Relaxed structures: MoO2

Films of MoO2 with (101) faces were cut to different thicknesses. Each has the bulk's composition, and bare surfaces. The in-plane lattice was held at the bulk's, and all atoms relaxed.

The (101) surface of MoO2 (P42/mnm), 5.2 Å film, spin-polarized, relaxed in r2SCAN:
12
Lattice="4.6344 0 0 0 5.6255 0 0 0 17.1976" pbc="T T F"
O 1.047 2.071 6.65
O 1.27 4.884 6.65
Mo 2.095 0.651 7.534
Mo 0.222 3.464 7.534
O 3.4 2.148 8.049
O 3.552 4.961 8.049
O 1.082 0.911 9.149
O 1.235 3.723 9.149
Mo 4.413 2.408 9.663
Mo 2.539 5.22 9.663
O 3.364 0.988 10.548
O 3.588 3.801 10.548

The (101) surface of MoO2 (P42/mnm), 5.2 Å film, spin-polarized, relaxed in PBEsol:
12
Lattice="4.6183 0 0 0 5.5954 0 0 0 17.1976" pbc="T T F"
O 1.218 2.188 6.642
O 1.092 4.986 6.642
Mo 2.099 0.693 7.5
Mo 0.21 3.49 7.5
O 3.475 2.088 8.051
O 3.453 4.886 8.051
O 1.166 0.954 9.146
O 1.144 3.752 9.146
Mo 4.408 2.35 9.697
Mo 2.519 5.148 9.697
O 3.527 0.855 10.555
O 3.401 3.652 10.555

The (101) surface of MoO2 (P42/mnm), 7.8 Å film, spin-polarized, relaxed in r2SCAN (doubtful):
18
Lattice="4.6344 0 0 0 5.6255 0 0 0 19.805" pbc="T T F"
O 1.277 2.065 6.685
O 1.04 4.878 6.685
Mo 2.175 0.551 7.475
Mo 0.142 3.364 7.475
O 3.578 1.828 8.153
O 3.373 4.641 8.153
O 1.249 0.757 9.157
O 1.068 3.57 9.157
Mo 0 2.039 9.902
Mo 2.317 4.852 9.902
O 3.567 0.508 10.648
O 3.385 3.321 10.648
O 1.056 2.251 11.652
O 1.261 5.063 11.652
Mo 4.493 0.715 12.33
Mo 2.459 3.528 12.33
O 3.357 2.014 13.12
O 3.594 4.826 13.12

The (101) surface of MoO2 (P42/mnm), 7.8 Å film, spin-polarized, relaxed in PBEsol (doubtful):
18
Lattice="4.6183 0 0 0 5.5954 0 0 0 19.805" pbc="T T F"
O 1.177 1.891 6.826
O 1.132 4.689 6.826
Mo 2.19 0.438 7.57
Mo 0.119 3.235 7.57
O 3.494 1.765 8.19
O 3.433 4.563 8.19
O 1.162 0.688 9.153
O 1.147 3.485 9.153
Mo 0 2.028 9.902
Mo 2.309 4.826 9.902
O 3.471 0.571 10.652
O 3.456 3.369 10.652
O 1.124 2.291 11.615
O 1.185 5.089 11.615
Mo 4.499 0.821 12.235
Mo 2.428 3.619 12.235
O 3.441 2.166 12.979
O 3.486 4.963 12.979

The (101) surface of MoO2 (P42/mnm), 10.4 Å film, spin-polarized, relaxed in r2SCAN:
24
Lattice="4.6344 0 0 0 5.6255 0 0 0 22.4124" pbc="T T F"
O 1.365 2.664 6.562
O 0.952 5.477 6.562
Mo 2.176 1.141 7.315
Mo 0.141 3.954 7.315
O 3.707 2.223 8.06
O 3.244 5.036 8.06
O 1.426 0.888 9.105
O 0.891 3.701 9.105
Mo 4.592 2.049 9.882
Mo 2.36 4.861 9.882
O 3.75 0.385 10.697
O 3.202 3.198 10.697
O 0.885 1.9 11.715
O 1.433 4.713 11.715
Mo 0.043 0.237 12.53
Mo 2.275 3.049 12.53
O 3.208 1.397 13.307
O 3.744 4.21 13.307
O 0.927 0.062 14.352
O 1.39 2.875 14.352
Mo 2.458 1.144 15.097
Mo 4.494 3.957 15.097
O 3.682 2.434 15.851
O 3.27 5.246 15.851

The (101) surface of MoO2 (P42/mnm), 10.4 Å film, spin-polarized, relaxed in PBEsol:
24
Lattice="4.6183 0 0 0 5.5954 0 0 0 22.4124" pbc="T T F"
O 1.338 2.613 6.606
O 0.971 5.41 6.606
Mo 2.177 1.102 7.344
Mo 0.132 3.9 7.344
O 3.686 2.186 8.093
O 3.242 4.984 8.093
O 1.428 0.875 9.128
O 0.882 3.673 9.128
Mo 4.579 2.032 9.893
Mo 2.348 4.829 9.893
O 3.743 0.379 10.7
O 3.185 3.176 10.7
O 0.875 1.894 11.713
O 1.434 4.692 11.713
Mo 0.039 0.241 12.519
Mo 2.27 3.039 12.519
O 3.191 1.398 13.285
O 3.737 4.196 13.285
O 0.933 0.087 14.319
O 1.377 2.885 14.319
Mo 2.441 1.171 15.068
Mo 4.486 3.969 15.068
O 3.647 2.458 15.807
O 3.28 5.256 15.807
